Relaxed structures: In2Ga5As2Sb5

In In2Ga5As2Sb5, one Ga atom in 10 (site 2 of 5) was replaced by Si, Ge or Sn. All runs used one cell of 28 atoms, in which the atoms and the lattice relaxed.

In2Ga5As2Sb5 (P1), relaxed in r2SCAN:
28
Lattice="-0.0011 -8.6504 -0.003 9.4141 -2.1615 0.0133 -3.9487 4.3282 9.8635" pbc="T T T"
As 7.928 -8.649 0.189
As 7.929 -4.324 0.19
Ga 3.348 -6.488 1.217
Ga 3.348 -2.163 1.218
Sb 1.865 -4.325 1.7
Sb 1.865 0 1.701
In 6.996 -8.649 2.664
In 6.996 -4.323 2.665
Sb 5.292 -6.486 3.005
Sb 5.292 -2.16 3.006
Ga 1.043 -4.324 4.238
Ga 1.044 0.001 4.239
Sb -0.426 -6.486 4.649
Sb -0.425 -2.161 4.651
In 4.543 -6.488 5.694
In 4.543 -2.162 5.695
Sb 2.859 -4.324 6.144
Sb 2.859 0.001 6.146
Ga -1.245 -2.159 7.201
Ga -1.244 2.166 7.203
Sb -2.754 -4.321 7.519
Sb -2.753 0.004 7.521
Ga 1.923 -4.322 8.63
Ga 1.924 0.004 8.632
As 0.576 -2.159 8.896
As 0.577 2.167 8.898
Ga 5.312 -2.158 9.828
Ga 5.312 2.167 9.829

In2Ga5As2Sb5 (P1), relaxed in PBEsol:
28
Lattice="-0.002 -8.6208 -0.005 9.3711 -2.153 0.0123 -3.9309 4.3152 9.8232" pbc="T T T"
As 7.893 -8.618 0.187
As 7.894 -4.308 0.189
Ga 3.326 -6.466 1.205
Ga 3.327 -2.155 1.208
Sb 1.854 -4.31 1.689
Sb 1.855 0 1.691
In 6.962 -8.618 2.652
In 6.963 -4.307 2.654
Sb 5.263 -6.462 2.99
Sb 5.264 -2.152 2.993
Ga 1.041 -4.308 4.217
Ga 1.042 0.003 4.219
Sb -0.424 -6.462 4.626
Sb -0.423 -2.152 4.629
In 4.524 -6.464 5.67
In 4.525 -2.154 5.673
Sb 2.847 -4.308 6.121
Sb 2.848 0.002 6.124
Ga -1.237 -2.149 7.168
Ga -1.236 2.161 7.17
Sb -2.739 -4.304 7.488
Sb -2.738 0.006 7.491
Ga 1.911 -4.304 8.598
Ga 1.912 0.006 8.6
As 0.577 -2.149 8.857
As 0.578 2.162 8.86
Ga 5.282 -2.149 9.785
Ga 5.283 2.162 9.787

In2Ga5As2Sb5 (P1), relaxed in HSE06:
28
Lattice="-0.0008 -8.6582 -0.0007 9.3992 -2.1637 0.0124 -3.9442 4.3295 9.8407" pbc="T T T"
As 7.92 -8.659 0.199
As 7.92 -4.329 0.199
Ga 3.345 -6.494 1.225
Ga 3.346 -2.165 1.225
Sb 1.869 -4.329 1.7
Sb 1.869 0 1.7
In 6.973 -8.661 2.667
In 6.973 -4.332 2.667
Sb 5.295 -6.496 3.004
Sb 5.296 -2.167 3.004
Ga 1.028 -4.324 4.234
Ga 1.029 0.005 4.234
Sb -0.427 -6.489 4.637
Sb -0.426 -2.16 4.637
In 4.519 -6.493 5.679
In 4.52 -2.164 5.68
Sb 2.862 -4.328 6.124
Sb 2.863 0.001 6.125
Ga -1.253 -2.163 7.182
Ga -1.252 2.166 7.183
Sb -2.756 -4.327 7.492
Sb -2.756 0.002 7.492
Ga 1.926 -4.328 8.604
Ga 1.927 0.001 8.604
As 0.576 -2.163 8.876
As 0.576 2.166 8.876
Ga 5.313 -2.165 9.803
Ga 5.314 2.164 9.803

Si substituting for Ga (site 2 of 5) in In2Ga5As2Sb5 (P1), 1 in 10, relaxed in r2SCAN:
28
Lattice="-0.0157 -8.7585 0.0004 9.3154 -2.1728 0.0173 -3.8982 4.3717 9.8317" pbc="T T T"
As 7.841 -8.745 0.185
As 7.771 -4.363 0.152
Ga 3.285 -6.543 1.208
Ga 3.317 -2.206 1.214
Sb 1.816 -4.36 1.676
Sb 1.861 -0.005 1.675
In 6.903 -8.746 2.649
In 6.862 -4.373 2.667
Sb 5.21 -6.576 3.019
Sb 5.231 -2.157 3.02
Ga 1.034 -4.381 4.219
Ga 1.031 0.003 4.227
Sb -0.414 -6.563 4.623
Sb -0.407 -2.189 4.61
In 4.508 -6.559 5.732
In 4.48 -2.2 5.712
Sb 2.833 -4.384 6.135
Sb 2.832 0.01 6.192
Ga -1.209 -2.169 7.165
Ga -1.195 2.164 7.172
Sb -2.661 -4.383 7.527
Sb -2.705 0.003 7.503
Ga 1.886 -4.378 8.615
Si 1.852 0.001 8.617
As 0.633 -2.155 8.865
As 0.646 2.16 8.867
Ga 5.209 -2.197 9.775
Ga 5.233 2.21 9.785

Si substituting for Ga (site 2 of 5) in In2Ga5As2Sb5 (P1), 1 in 10, relaxed in PBEsol:
28
Lattice="-0.0052 -8.7158 -0.0042 9.2848 -2.1733 0.0166 -3.8891 4.3603 9.8002" pbc="T T T"
As 7.824 -8.712 0.187
As 7.751 -4.355 0.16
Ga 3.272 -6.51 1.195
Ga 3.3 -2.2 1.201
Sb 1.807 -4.341 1.666
Sb 1.853 -0.009 1.665
In 6.887 -8.705 2.641
In 6.837 -4.359 2.662
Sb 5.188 -6.552 3.009
Sb 5.209 -2.151 3.005
Ga 1.038 -4.359 4.2
Ga 1.034 0.005 4.208
Sb -0.404 -6.531 4.6
Sb -0.402 -2.178 4.589
In 4.509 -6.525 5.719
In 4.472 -2.189 5.692
Sb 2.828 -4.363 6.115
Sb 2.826 0.008 6.17
Ga -1.197 -2.147 7.132
Ga -1.189 2.159 7.142
Sb -2.636 -4.355 7.508
Sb -2.693 0.009 7.479
Ga 1.889 -4.351 8.587
Si 1.856 0.002 8.588
As 0.632 -2.137 8.832
As 0.641 2.149 8.834
Ga 5.189 -2.183 9.738
Ga 5.209 2.195 9.755

Si substituting for Ga (site 2 of 5) in In2Ga5As2Sb5 (P1), 1 in 10, relaxed in HSE06:
28
Lattice="-0.0028 -8.7472 0.0001 9.3587 -2.1838 0.0184 -3.9202 4.3723 9.8191" pbc="T T T"
As 7.89 -8.746 0.194
As 7.809 -4.371 0.156
Ga 3.321 -6.538 1.215
Ga 3.342 -2.208 1.22
Sb 1.838 -4.362 1.673
Sb 1.879 -0.009 1.671
In 6.945 -8.743 2.654
In 6.897 -4.376 2.668
Sb 5.252 -6.579 3.026
Sb 5.265 -2.165 3.022
Ga 1.042 -4.376 4.211
Ga 1.036 0.003 4.22
Sb -0.408 -6.557 4.612
Sb -0.408 -2.188 4.595
In 4.534 -6.553 5.73
In 4.502 -2.197 5.707
Sb 2.857 -4.38 6.117
Sb 2.846 0.005 6.182
Ga -1.222 -2.162 7.147
Ga -1.216 2.164 7.157
Sb -2.677 -4.374 7.517
Sb -2.728 0.003 7.491
Ga 1.918 -4.373 8.597
Si 1.871 0 8.604
As 0.631 -2.149 8.845
As 0.638 2.15 8.848
Ga 5.235 -2.199 9.772
Ga 5.252 2.201 9.784

Ge substituting for Ga (site 2 of 5) in In2Ga5As2Sb5 (P1), 1 in 10, relaxed in r2SCAN:
28
Lattice="-0.0012 -8.75 -0.0028 9.3893 -2.1863 0.0122 -3.9395 4.3776 9.8528" pbc="T T T"
As 7.915 -8.746 0.188
As 7.918 -4.376 0.187
Ga 3.328 -6.57 1.227
Ga 3.336 -2.178 1.229
Sb 1.87 -4.368 1.682
Sb 1.854 -0.004 1.705
In 6.979 -8.748 2.659
In 6.944 -4.376 2.664
Sb 5.28 -6.575 3.006
Sb 5.287 -2.172 3.007
Ga 1.045 -4.369 4.219
Ga 1.016 -0.001 4.245
Sb -0.407 -6.549 4.639
Sb -0.419 -2.195 4.631
In 4.518 -6.546 5.703
In 4.543 -2.207 5.705
Sb 2.854 -4.368 6.133
Sb 2.871 -0.009 6.14
Ga -1.246 -2.193 7.178
Ga -1.24 2.202 7.182
Sb -2.741 -4.372 7.516
Sb -2.716 0.007 7.516
Ga 1.927 -4.372 8.618
Ge 1.869 0.002 8.636
As 0.573 -2.251 8.886
As 0.578 2.257 8.889
Ga 5.292 -2.2 9.8
Ga 5.284 2.208 9.81

Ge substituting for Ga (site 2 of 5) in In2Ga5As2Sb5 (P1), 1 in 10, relaxed in PBEsol:
28
Lattice="0.0033 -8.7085 -0.0059 9.3448 -2.1807 0.0128 -3.9211 4.3624 9.8271" pbc="T T T"
As 7.883 -8.71 0.19
As 7.881 -4.363 0.192
Ga 3.303 -6.535 1.216
Ga 3.311 -2.173 1.221
Sb 1.85 -4.348 1.676
Sb 1.84 -0.007 1.697
In 6.947 -8.705 2.652
In 6.909 -4.356 2.659
Sb 5.248 -6.545 2.996
Sb 5.256 -2.162 2.997
Ga 1.045 -4.348 4.208
Ga 1.016 0.001 4.23
Sb -0.404 -6.518 4.623
Sb -0.417 -2.184 4.614
In 4.515 -6.512 5.69
In 4.528 -2.197 5.688
Sb 2.844 -4.348 6.121
Sb 2.864 -0.007 6.121
Ga -1.23 -2.173 7.154
Ga -1.226 2.192 7.16
Sb -2.712 -4.348 7.502
Sb -2.7 0.01 7.495
Ga 1.922 -4.348 8.599
Ge 1.866 0.003 8.608
As 0.578 -2.227 8.864
As 0.58 2.238 8.868
Ga 5.264 -2.188 9.768
Ga 5.254 2.195 9.784

Ge substituting for Ga (site 2 of 5) in In2Ga5As2Sb5 (P1), 1 in 10, relaxed in HSE06:
28
Lattice="-0.0032 -8.7433 0.0018 9.4207 -2.1824 0.0148 -3.9504 4.3682 9.8432" pbc="T T T"
As 7.936 -8.734 0.199
As 7.956 -4.369 0.195
Ga 3.351 -6.576 1.23
Ga 3.354 -2.172 1.231
Sb 1.893 -4.372 1.689
Sb 1.868 -0.003 1.715
In 7.001 -8.738 2.67
In 6.973 -4.37 2.664
Sb 5.31 -6.565 3.007
Sb 5.316 -2.17 3.007
Ga 1.048 -4.368 4.223
Ga 1.019 -0.005 4.253
Sb -0.414 -6.546 4.64
Sb -0.427 -2.197 4.626
In 4.523 -6.543 5.69
In 4.552 -2.198 5.696
Sb 2.869 -4.361 6.126
Sb 2.882 -0.007 6.138
Ga -1.264 -2.207 7.17
Ga -1.257 2.202 7.176
Sb -2.776 -4.375 7.503
Sb -2.734 -0.001 7.499
Ga 1.926 -4.372 8.609
Ge 1.874 -0.007 8.638
As 0.563 -2.267 8.872
As 0.575 2.256 8.874
Ga 5.332 -2.201 9.804
Ga 5.319 2.204 9.814

Sn substituting for Ga (site 2 of 5) in In2Ga5As2Sb5 (P1), 1 in 10, relaxed in r2SCAN:
28
Lattice="-0.0047 -8.8039 -0.0024 9.4464 -2.196 0.0148 -3.9596 4.4026 9.8813" pbc="T T T"
As 7.964 -8.796 0.199
As 8.082 -4.4 0.249
Ga 3.35 -6.63 1.268
Ga 3.339 -2.171 1.265
Sb 1.907 -4.406 1.698
Sb 1.859 0.008 1.729
In 7.024 -8.803 2.678
In 7.021 -4.396 2.683
Sb 5.349 -6.6 2.996
Sb 5.344 -2.195 3.001
Ga 1.047 -4.396 4.235
Ga 0.995 -0.001 4.249
Sb -0.412 -6.585 4.661
Sb -0.417 -2.213 4.662
In 4.537 -6.562 5.677
In 4.589 -2.241 5.701
Sb 2.935 -0.009 6.043
Sb 2.867 -4.388 6.149
Ga -1.292 -2.234 7.193
Ga -1.292 2.237 7.193
Sb -2.809 -4.397 7.519
Sb -2.732 -0.001 7.535
Ga 1.947 -4.399 8.646
Sn 1.864 0.003 8.675
As 0.503 -2.359 8.924
As 0.505 2.368 8.925
Ga 5.361 -2.233 9.848
Ga 5.335 -6.562 9.851

Sn substituting for Ga (site 2 of 5) in In2Ga5As2Sb5 (P1), 1 in 10, relaxed in PBEsol:
28
Lattice="0.0102 -8.7446 -0.0079 9.4116 -2.1972 0.0132 -3.951 4.3859 9.874" pbc="T T T"
As 7.945 -8.752 0.201
As 8.061 -4.388 0.261
Ga 3.339 -6.581 1.262
Ga 3.316 -2.166 1.261
Sb 1.889 -4.381 1.7
Sb 1.844 0.003 1.724
In 7.01 -8.751 2.674
In 6.997 -4.374 2.682
Sb 5.33 -6.566 2.991
Sb 5.317 -2.189 2.991
Ga 1.048 -4.364 4.232
Ga 0.99 0.001 4.238
Sb -0.405 -6.541 4.654
Sb -0.418 -2.197 4.657
In 4.538 -6.513 5.668
In 4.586 -2.234 5.689
Sb 2.932 -0.017 6.019
Sb 2.858 -4.36 6.147
Ga -1.274 -2.202 7.182
Ga -1.283 2.226 7.185
Sb -2.781 -4.359 7.507
Sb -2.722 0.008 7.529
Ga 1.948 -4.362 8.641
Sn 1.88 0.007 8.647
As 0.504 -2.323 8.92
As 0.496 2.34 8.924
Ga 5.33 -6.519 9.827
Ga 5.343 -2.22 9.831

Sn substituting for Ga (site 2 of 5) in In2Ga5As2Sb5 (P1), 1 in 10, relaxed in HSE06:
28
Lattice="0.0007 -8.8046 -0.0005 9.4683 -2.202 0.0159 -3.9702 4.4033 9.8684" pbc="T T T"
As 7.987 -8.804 0.205
As 8.095 -4.403 0.253
Ga 3.371 -6.627 1.273
Ga 3.354 -2.178 1.269
Sb 1.916 -4.41 1.696
Sb 1.871 0.008 1.718
In 7.042 -8.808 2.68
In 7.035 -4.401 2.685
Sb 5.372 -6.606 3.006
Sb 5.364 -2.2 3.005
Ga 1.051 -4.399 4.232
Ga 1 -0.002 4.24
Sb -0.417 -2.213 4.648
Sb -0.412 -6.589 4.651
In 4.551 -6.567 5.679
In 4.6 -2.242 5.698
Sb 2.944 -0.013 6.036
Sb 2.885 -4.392 6.136
Ga -1.299 -2.229 7.178
Ga -1.306 2.232 7.18
Sb -2.815 -4.396 7.512
Sb -2.749 -0.003 7.529
Ga 1.956 -4.402 8.635
Sn 1.878 0.002 8.66
As 0.512 -2.345 8.906
As 0.509 2.347 8.907
Ga 5.343 -6.565 9.846
Ga 5.362 -2.239 9.847
